Relaxed structures: SrAg2PbCl6

A uniaxial stress strained SrAg2PbCl6 along [1-100]. Positive strain is tensile. Indices refer to the conventional cell of the ordered crystal (R-3). The atoms and the rest of the lattice relaxed, so that the only stress is the imposed one.

SrAg2PbCl6 (R-3), relaxed in HSE06 (our DFT code):
{"group": "R-3", "cell": {"a": 7.167, "c": 20.285}, "sites": [["Ag", "6c", 0, 0, 0.3079], ["Cl", "18f", 0.0003, 0.6881, 0.5915], ["Pb", "3b", 0, 0, 0.5], ["Sr", "3a", 0, 0, 0]]}

SrAg2PbCl6 (R-3), relaxed in LDA (SIESTA):
{"group": "R-3", "cell": {"a": 6.632, "c": 20.185}, "sites": [["Ag", "6c", 0, 0, 0.1641], ["Cl", "18f", 0.0123, 0.3196, 0.7545], ["Pb", "3a", 0, 0, 0], ["Sr", "3b", 0, 0, 0.5]]}

SrAg2PbCl6 (R-3), -1.5% uniaxial strain along [1-100], relaxed in HSE06 (our DFT code):
{"group": "P-1", "cell": {"a": 7.092, "b": 7.096, "c": 7.911, "alpha": 63.84, "beta": 64.1, "gamma": 60.98}, "sites": [["Ag", "2i", 0.1929, 0.1882, 0.4303], ["Cl", "2i", 0.0938, 0.7786, 0.7235], ["Cl", "2i", 0.2203, 0.5964, 0.2721], ["Cl", "2i", 0.4034, 0.091, 0.7258], ["Pb", "1a", 0, 0, 0], ["Sr", "1h", 0.5, 0.5, 0.5]]}

SrAg2PbCl6 (R-3), -1.5% uniaxial strain along [1-100], relaxed in PBEsol (our DFT code):
{"group": "P-1", "cell": {"a": 6.874, "b": 6.874, "c": 7.844, "alpha": 64.44, "beta": 64.61, "gamma": 61.03}, "sites": [["Ag", "2i", 0.1793, 0.1765, 0.4688], ["Cl", "2i", 0.0816, 0.7778, 0.7253], ["Cl", "2i", 0.2181, 0.5869, 0.2723], ["Cl", "2i", 0.4156, 0.0776, 0.7274], ["Pb", "1a", 0, 0, 0], ["Sr", "1h", 0.5, 0.5, 0.5]]}

SrAg2PbCl6 (R-3), -1.5% uniaxial strain along [1-100], relaxed in r2SCAN (our DFT code):
{"group": "P-1", "cell": {"a": 6.99, "b": 6.991, "c": 7.912, "alpha": 64.19, "beta": 64.37, "gamma": 61.01}, "sites": [["Ag", "2i", 0.1819, 0.1789, 0.4602], ["Cl", "2i", 0.0863, 0.7751, 0.7271], ["Cl", "2i", 0.2206, 0.5904, 0.2709], ["Cl", "2i", 0.4122, 0.0821, 0.7289], ["Pb", "1a", 0, 0, 0], ["Sr", "1h", 0.5, 0.5, 0.5]]}

SrAg2PbCl6 (R-3), -1.5% uniaxial strain along [1-100], relaxed in r2SCAN+rVV10 (our DFT code):
{"group": "P-1", "cell": {"a": 6.898, "b": 6.898, "c": 7.854, "alpha": 64.29, "beta": 64.47, "gamma": 61.0}, "sites": [["Ag", "2i", 0.1775, 0.1743, 0.4732], ["Cl", "2i", 0.0815, 0.7695, 0.7318], ["Cl", "2i", 0.2249, 0.5849, 0.2673], ["Cl", "2i", 0.4187, 0.0764, 0.7336], ["Pb", "1a", 0, 0, 0], ["Sr", "1h", 0.5, 0.5, 0.5]]}

SrAg2PbCl6 (R-3), -0.75% uniaxial strain along [1-100], relaxed in HSE06 (our DFT code):
{"group": "P-1", "cell": {"a": 7.131, "b": 7.132, "c": 7.916, "alpha": 63.64, "beta": 63.46, "gamma": 60.52}, "sites": [["Ag", "2i", 0.3099, 0.3069, 0.0741], ["Cl", "2i", 0.0965, 0.7206, 0.7731], ["Cl", "2i", 0.2789, 0.593, 0.2245], ["Cl", "2i", 0.4087, 0.0968, 0.7741], ["Pb", "1h", 0.5, 0.5, 0.5], ["Sr", "1a", 0, 0, 0]]}

SrAg2PbCl6 (R-3), -0.75% uniaxial strain along [1-100], relaxed in PBEsol (our DFT code):
{"group": "P-1", "cell": {"a": 6.908, "b": 6.908, "c": 7.85, "alpha": 64.19, "beta": 64.11, "gamma": 60.52}, "sites": [["Ag", "2i", 0.3227, 0.3214, 0.0327], ["Cl", "2i", 0.0864, 0.719, 0.773], ["Cl", "2i", 0.279, 0.5806, 0.2257], ["Cl", "2i", 0.4215, 0.0851, 0.7732], ["Pb", "1h", 0.5, 0.5, 0.5], ["Sr", "1a", 0, 0, 0]]}

SrAg2PbCl6 (R-3), -0.75% uniaxial strain along [1-100], relaxed in r2SCAN (our DFT code):
{"group": "P-1", "cell": {"a": 7.025, "b": 7.025, "c": 7.916, "alpha": 63.86, "beta": 63.96, "gamma": 60.5}, "sites": [["Ag", "2i", 0.1816, 0.1799, 0.4586], ["Cl", "2i", 0.0852, 0.7763, 0.7275], ["Cl", "2i", 0.2216, 0.5899, 0.2715], ["Cl", "2i", 0.4113, 0.0831, 0.7285], ["Pb", "1a", 0, 0, 0], ["Sr", "1h", 0.5, 0.5, 0.5]]}

SrAg2PbCl6 (R-3), -0.75% uniaxial strain along [1-100], relaxed in r2SCAN+rVV10 (our DFT code):
{"group": "P-1", "cell": {"a": 6.932, "b": 6.933, "c": 7.856, "alpha": 64.0, "beta": 64.09, "gamma": 60.5}, "sites": [["Ag", "2i", 0.1771, 0.1754, 0.4718], ["Cl", "2i", 0.0803, 0.771, 0.7319], ["Cl", "2i", 0.2262, 0.5843, 0.2675], ["Cl", "2i", 0.4174, 0.0778, 0.7329], ["Pb", "1a", 0, 0, 0], ["Sr", "1h", 0.5, 0.5, 0.5]]}

SrAg2PbCl6 (R-3), +0.75% uniaxial strain along [1-100], relaxed in HSE06 (our DFT code):
{"group": "P-1", "cell": {"a": 7.142, "b": 7.2, "c": 7.889, "alpha": 63.33, "beta": 63.32, "gamma": 60.28}, "sites": [["Ag", "2i", 0.1945, 0.1933, 0.4214], ["Cl", "2i", 0.0919, 0.7791, 0.7252], ["Cl", "2i", 0.2209, 0.5966, 0.2726], ["Cl", "2i", 0.4027, 0.0935, 0.7241], ["Pb", "1a", 0, 0, 0], ["Sr", "1h", 0.5, 0.5, 0.5]]}

SrAg2PbCl6 (R-3), +1.5% uniaxial strain along [1-100], relaxed in HSE06 (our DFT code):
{"group": "P-1", "cell": {"a": 7.123, "b": 7.235, "c": 7.85, "alpha": 63.47, "beta": 63.5, "gamma": 60.54}, "sites": [["Ag", "2i", 0.1978, 0.195, 0.417], ["Cl", "2i", 0.0921, 0.7782, 0.7252], ["Cl", "2i", 0.2214, 0.5967, 0.2706], ["Cl", "2i", 0.402, 0.0954, 0.7226], ["Pb", "1a", 0, 0, 0], ["Sr", "1h", 0.5, 0.5, 0.5]]}

SrAg2PbCl6 (R-3), +1.5% uniaxial strain along [1-100], relaxed in PBEsol (our DFT code):
{"group": "P-1", "cell": {"a": 6.9, "b": 7.01, "c": 7.802, "alpha": 90.37, "beta": 116.05, "gamma": 119.48}, "sites": [["Ag", "2i", 0.1395, 0.3191, 0.4632], ["Cl", "2i", 0.0032, 0.4179, 0.7243], ["Cl", "2i", 0.3052, 0.0872, 0.7278], ["Cl", "2i", 0.3616, 0.2805, 0.2747], ["Pb", "1e", 0.5, 0.5, 0], ["Sr", "1f", 0.5, 0, 0.5]]}

SrAg2PbCl6 (R-3), +1.5% uniaxial strain along [1-100], relaxed in r2SCAN (our DFT code):
{"group": "P-1", "cell": {"a": 7.02, "b": 7.13, "c": 7.865, "alpha": 63.7, "beta": 63.73, "gamma": 60.51}, "sites": [["Ag", "2i", 0.1834, 0.1831, 0.4539], ["Cl", "2i", 0.086, 0.778, 0.7268], ["Cl", "2i", 0.2203, 0.5905, 0.2709], ["Cl", "2i", 0.4111, 0.0865, 0.7265], ["Pb", "1a", 0, 0, 0], ["Sr", "1h", 0.5, 0.5, 0.5]]}

SrAg2PbCl6 (R-3), +1.5% uniaxial strain along [1-100], relaxed in r2SCAN+rVV10 (our DFT code):
{"group": "P-1", "cell": {"a": 6.932, "b": 7.037, "c": 7.806, "alpha": 90.42, "beta": 116.17, "gamma": 119.51}, "sites": [["Ag", "2i", 0.1424, 0.3213, 0.4668], ["Cl", "2i", 0.0016, 0.4186, 0.7312], ["Cl", "2i", 0.3099, 0.0849, 0.7331], ["Cl", "2i", 0.3549, 0.2734, 0.2691], ["Pb", "1e", 0.5, 0.5, 0], ["Sr", "1f", 0.5, 0, 0.5]]}

SrAg2PbCl6 (R-3), +1.5% uniaxial strain along [1-100], relaxed in LDA (SIESTA):
{"group": "P-1", "cell": {"a": 6.58, "b": 6.692, "c": 7.703, "alpha": 90.65, "beta": 115.11, "gamma": 119.41}, "sites": [["Ag", "2i", 0.169, 0.3363, 0.5063], ["Cl", "2i", 0.0009, 0.5632, 0.2621], ["Cl", "2i", 0.2937, 0.0659, 0.7356], ["Cl", "2i", 0.334, 0.2682, 0.265], ["Pb", "1e", 0.5, 0.5, 0], ["Sr", "1f", 0.5, 0, 0.5]]}

SrAg2PbCl6 (R-3), +1.5% uniaxial strain along [1-100], other dimensions held, relaxed in HSE06 (our DFT code):
{"group": "P-1", "cell": {"a": 7.166, "b": 7.247, "c": 7.936, "alpha": 63.05, "beta": 63.16, "gamma": 60.37}, "sites": [["Ag", "2i", 0.1955, 0.1953, 0.4158], ["Cl", "2i", 0.0933, 0.7799, 0.7247], ["Cl", "2i", 0.2192, 0.598, 0.2744], ["Cl", "2i", 0.403, 0.0935, 0.7227], ["Pb", "1a", 0, 0, 0], ["Sr", "1h", 0.5, 0.5, 0.5]]}

SrAg2PbCl6 (R-3), +1.5% uniaxial strain along [1-100], other dimensions held, relaxed in PBEsol (our DFT code):
{"group": "P-1", "cell": {"a": 6.942, "b": 7.02, "c": 7.865, "alpha": 63.7, "beta": 63.81, "gamma": 60.37}, "sites": [["Ag", "2i", 0.1798, 0.1808, 0.4605], ["Cl", "2i", 0.0827, 0.7824, 0.7242], ["Cl", "2i", 0.2162, 0.5886, 0.2752], ["Cl", "2i", 0.4136, 0.0817, 0.7237], ["Pb", "1a", 0, 0, 0], ["Sr", "1h", 0.5, 0.5, 0.5]]}

SrAg2PbCl6 (R-3), +1.5% uniaxial strain along [1-100], other dimensions held, relaxed in r2SCAN (our DFT code):
{"group": "P-1", "cell": {"a": 7.06, "b": 7.14, "c": 7.93, "alpha": 63.46, "beta": 63.57, "gamma": 60.37}, "sites": [["Ag", "2i", 0.3181, 0.3167, 0.0483], ["Cl", "2i", 0.0927, 0.7204, 0.7741], ["Cl", "2i", 0.2783, 0.5862, 0.2255], ["Cl", "2i", 0.4156, 0.092, 0.7735], ["Pb", "1h", 0.5, 0.5, 0.5], ["Sr", "1a", 0, 0, 0]]}

SrAg2PbCl6 (R-3), +1.5% uniaxial strain along [1-100], other dimensions held, relaxed in r2SCAN+rVV10 (our DFT code):
{"group": "P-1", "cell": {"a": 6.967, "b": 7.046, "c": 7.868, "alpha": 63.61, "beta": 63.72, "gamma": 60.37}, "sites": [["Ag", "2i", 0.1789, 0.1791, 0.4643], ["Cl", "2i", 0.0827, 0.7749, 0.73], ["Cl", "2i", 0.2234, 0.5868, 0.2694], ["Cl", "2i", 0.4154, 0.0816, 0.7297], ["Pb", "1a", 0, 0, 0], ["Sr", "1h", 0.5, 0.5, 0.5]]}
